Relaxed structures: LiGaSSe

Biaxial strain was applied to LiGaSSe in the (010) plane. Positive strain is tensile. Indices refer to the conventional cell of the ordered crystal (I212121). On the tetragonal axes of the simpler crystal in which S and Se aren't told apart, (010) is of the type {100}. The atoms and the rest of the lattice relaxed, so that the only stress is the imposed one.

LiGaSSe (I212121), relaxed in PBEsol+D3 (GPAW):
{"group": "I2_12_12_1", "cell": {"a": 5.559, "b": 5.728, "c": 10.468}, "sites": [["Ga", "4c", 0, 0.25, 0.1235], ["Li", "4c", 0, 0.25, 0.6088], ["S", "4b", 0.25, 0.4764, 0], ["Se", "4a", 0.2495, 0, 0.75]]}

LiGaSSe (I212121), relaxed in r2SCANh (our DFT code):
{"group": "I2_12_12_1", "cell": {"a": 5.649, "b": 5.777, "c": 10.525}, "sites": [["Ga", "4c", 0, 0.25, 0.1218], ["Li", "4c", 0, 0.25, 0.611], ["S", "4b", 0.25, 0.4697, 0], ["Se", "4a", 0.2398, 0, 0.25]]}

LiGaSSe (I212121), -1% biaxial strain in the (010) plane, relaxed in HSE06 (our DFT code) (doubtful: two programs disagree under PBEsol):
{"group": "I2_12_12_1", "cell": {"a": 5.598, "b": 5.839, "c": 10.48}, "sites": [["Ga", "4c", 0, 0.25, 0.1225], ["Li", "4c", 0, 0.25, 0.6097], ["S", "4b", 0.25, 0.4701, 0], ["Se", "4a", 0.243, 0, 0.25]]}

LiGaSSe (I212121), -1% biaxial strain in the (010) plane, relaxed in PBEsol (our DFT code) (doubtful: two programs disagree under PBEsol):
{"group": "I2_12_12_1", "cell": {"a": 5.559, "b": 5.828, "c": 10.389}, "sites": [["Ga", "4c", 0, 0.25, 0.1233], ["Li", "4c", 0, 0.25, 0.6077], ["S", "4b", 0.25, 0.4711, 0], ["Se", "4a", 0.2471, 0, 0.25]]}

LiGaSSe (I212121), -1% biaxial strain in the (010) plane, relaxed in r2SCAN (our DFT code) (doubtful: two programs disagree under PBEsol):
{"group": "I2_12_12_1", "cell": {"a": 5.6, "b": 5.843, "c": 10.44}, "sites": [["Ga", "4c", 0, 0.25, 0.1226], ["Li", "4c", 0, 0.25, 0.6095], ["S", "4b", 0.25, 0.4696, 0], ["Se", "4a", 0.2426, 0, 0.25]]}

LiGaSSe (I212121), -1% biaxial strain in the (010) plane, relaxed in r2SCANh (our DFT code):
{"group": "I2_12_12_1", "cell": {"a": 5.592, "b": 5.834, "c": 10.42}, "sites": [["Ga", "4c", 0, 0.25, 0.1225], ["Li", "4c", 0, 0.25, 0.6097], ["S", "4b", 0.25, 0.4693, 0], ["Se", "4a", 0.2421, 0, 0.25]]}

LiGaSSe (I212121), -2% biaxial strain in the (010) plane, relaxed in HSE06 (our DFT code) (doubtful: two programs disagree under PBEsol):
{"group": "I2_12_12_1", "cell": {"a": 5.541, "b": 5.894, "c": 10.374}, "sites": [["Ga", "4c", 0, 0.25, 0.1233], ["Li", "4c", 0, 0.25, 0.6083], ["S", "4b", 0.25, 0.4698, 0], ["Se", "4a", 0.2454, 0, 0.25]]}

LiGaSSe (I212121), -2% biaxial strain in the (010) plane, relaxed in PBEsol (our DFT code) (doubtful: two programs disagree under PBEsol):
{"group": "I2_12_12_1", "cell": {"a": 5.503, "b": 5.885, "c": 10.284}, "sites": [["Ga", "4c", 0, 0.25, 0.1241], ["Li", "4c", 0, 0.25, 0.6061], ["S", "4b", 0.25, 0.4705, 0], ["Se", "4a", 0.2497, 0, 0.25]]}

LiGaSSe (I212121), -2% biaxial strain in the (010) plane, relaxed in r2SCAN (our DFT code) (doubtful: two programs disagree under PBEsol):
{"group": "I2_12_12_1", "cell": {"a": 5.544, "b": 5.899, "c": 10.334}, "sites": [["Ga", "4c", 0, 0.25, 0.1233], ["Li", "4c", 0, 0.25, 0.6081], ["S", "4b", 0.25, 0.4692, 0], ["Se", "4a", 0.245, 0, 0.25]]}

LiGaSSe (I212121), -2% biaxial strain in the (010) plane, relaxed in r2SCANh (our DFT code):
{"group": "I2_12_12_1", "cell": {"a": 5.536, "b": 5.889, "c": 10.315}, "sites": [["Ga", "4c", 0, 0.25, 0.1233], ["Li", "4c", 0, 0.25, 0.6083], ["S", "4b", 0.25, 0.469, 0], ["Se", "4a", 0.2444, 0, 0.25]]}

LiGaSSe (I212121), -3% biaxial strain in the (010) plane, relaxed in HSE06 (our DFT code) (doubtful: two programs disagree under PBEsol):
{"group": "I2_12_12_1", "cell": {"a": 5.485, "b": 5.948, "c": 10.269}, "sites": [["Ga", "4c", 0, 0.25, 0.124], ["Li", "4c", 0, 0.25, 0.6068], ["S", "4b", 0.25, 0.4694, 0], ["Se", "4a", 0.2479, 0, 0.25]]}

LiGaSSe (I212121), -3% biaxial strain in the (010) plane, relaxed in PBEsol (our DFT code) (doubtful: two programs disagree under PBEsol):
{"group": "I2_12_12_1", "cell": {"a": 5.447, "b": 5.941, "c": 10.179}, "sites": [["Ga", "4c", 0, 0.25, 0.125], ["Li", "4c", 0, 0.25, 0.6044], ["S", "4b", 0.25, 0.47, 0], ["Se", "4a", 0.2476, 0, 0.75]]}

LiGaSSe (I212121), -3% biaxial strain in the (010) plane, relaxed in r2SCAN (our DFT code) (doubtful: two programs disagree under PBEsol):
{"group": "I2_12_12_1", "cell": {"a": 5.487, "b": 5.953, "c": 10.229}, "sites": [["Ga", "4c", 0, 0.25, 0.1241], ["Li", "4c", 0, 0.25, 0.6066], ["S", "4b", 0.25, 0.4688, 0], ["Se", "4a", 0.2474, 0, 0.25]]}

LiGaSSe (I212121), -3% biaxial strain in the (010) plane, relaxed in PBEsol+D3 (GPAW):
{"group": "I2_12_12_1", "cell": {"a": 5.393, "b": 5.912, "c": 10.152}, "sites": [["Ga", "4c", 0, 0.25, 0.1263], ["Li", "4c", 0, 0.25, 0.6035], ["S", "4b", 0.25, 0.4739, 0], ["Se", "4a", 0.2414, 0, 0.75]]}

LiGaSSe (I212121), -3% biaxial strain in the (010) plane, relaxed in r2SCANh (our DFT code):
{"group": "I2_12_12_1", "cell": {"a": 5.479, "b": 5.943, "c": 10.209}, "sites": [["Ga", "4c", 0, 0.25, 0.1241], ["Li", "4c", 0, 0.25, 0.6068], ["S", "4b", 0.25, 0.4686, 0], ["Se", "4a", 0.2469, 0, 0.25]]}

LiGaSSe (I212121), -3% biaxial strain in the (010) plane, other dimensions held, relaxed in HSE06 (our DFT code) (doubtful: two programs disagree under PBEsol):
{"group": "I2_12_12_1", "cell": {"a": 5.485, "b": 5.783, "c": 10.269}, "sites": [["Ga", "4c", 0, 0.25, 0.1235], ["Li", "4c", 0, 0.25, 0.6077], ["S", "4b", 0.25, 0.4742, 0], ["Se", "4a", 0.2496, 0, 0.75]]}

LiGaSSe (I212121), -3% biaxial strain in the (010) plane, other dimensions held, relaxed in PBEsol (our DFT code) (doubtful: two programs disagree under PBEsol):
{"group": "I2_12_12_1", "cell": {"a": 5.447, "b": 5.77, "c": 10.179}, "sites": [["Ga", "4c", 0, 0.25, 0.1245], ["Li", "4c", 0, 0.25, 0.6055], ["S", "4b", 0.25, 0.4748, 0], ["Se", "4a", 0.2451, 0, 0.75]]}

LiGaSSe (I212121), -3% biaxial strain in the (010) plane, other dimensions held, relaxed in r2SCAN (our DFT code) (doubtful: two programs disagree under PBEsol):
{"group": "I2_12_12_1", "cell": {"a": 5.487, "b": 5.787, "c": 10.229}, "sites": [["Ga", "4c", 0, 0.25, 0.1236], ["Li", "4c", 0, 0.25, 0.6076], ["S", "4b", 0.25, 0.4736, 0], ["Se", "4a", 0.2499, 0, 0.25]]}

LiGaSSe (I212121), -3% biaxial strain in the (010) plane, other dimensions held, relaxed in r2SCANh (our DFT code):
{"group": "I2_12_12_1", "cell": {"a": 5.479, "b": 5.777, "c": 10.209}, "sites": [["Ga", "4c", 0, 0.25, 0.1235], ["Li", "4c", 0, 0.25, 0.6077], ["S", "4b", 0.25, 0.4734, 0], ["Se", "4a", 0.2494, 0, 0.25]]}
